Orthorhombic Ti4GaN2 from first principles

The starting structure is a calculated one from the Alexandria database (agm003452708).

We optimised the atoms and lattice with plane-wave r2SCAN in our DFT code, keeping the symmetry. For comparison we relaxed it with PBEsol (our DFT code), the machine-learned potential SevenNet-l3i5 and the hybrid HSE06 (our DFT code).

Computing times, on virtual CPUs of a shared AMD EPYC server
Method | k-points | One run
r2SCAN (our DFT code) | 11×11×3 | 72 s on 2 CPUs
r2SCAN (VASP) | 11×11×3 | not given
PBEsol (our DFT code) | 11×11×3 | 77 s on 1 CPU
OFR2 (VASP) | 11×11×3 | not given
r2SCAN+SOC (our DFT code) | 11×11×3 | 2.7 min on 2 CPUs
HSE06 (our DFT code) | 10×10×3 | 2.5 min on 8 CPUs
SevenNet-l3i5 | n/a | under 1 s on 1 CPU
One run is the wall time to compute the 14-atom cell from scratch, at fixed geometry with those k-points, plus any analysis of its bands, orbitals and charges, which differs between methods.

HSE06 tends to make a metal's bands too wide and its moments too large, so a GGA is often nearer to measurement. The density of states is a broadened average over interpolated bands, and can be 20% or more from the value at the Fermi level itself.

Orthorhombic, Cmcm (No. 63), with a = 3.113 Å, b = 10.343 Å, c = 10.740 Å
N 8f (0, 0.6340, 0.0605)
Ti 4a (0, 0, 0), 4c (0, 0.5868, 1/4), 8f (0, 0.2583, 0.1031)
Ga 4c (0, 0.1090, 3/4)

At 0 K, PBEsol finds no imaginary vibration at the zone centre.

Property | Method and value
Formation energy (eV/atom) | r2SCAN gives −1.384, PBEsol gives −1.380, SevenNet-l3i5 gives −1.249, HSE06 gives −1.332
Bulk modulus (GPa) | PBEsol gives 197, SevenNet-l3i5 gives 165
Density of states within 0.4 eV of E_F (states/eV per atom) | r2SCAN gives 0.45, PBEsol gives 0.46, HSE06 gives 0.33
Shear modulus (GPa) | PBEsol gives 120, SevenNet-l3i5 gives 78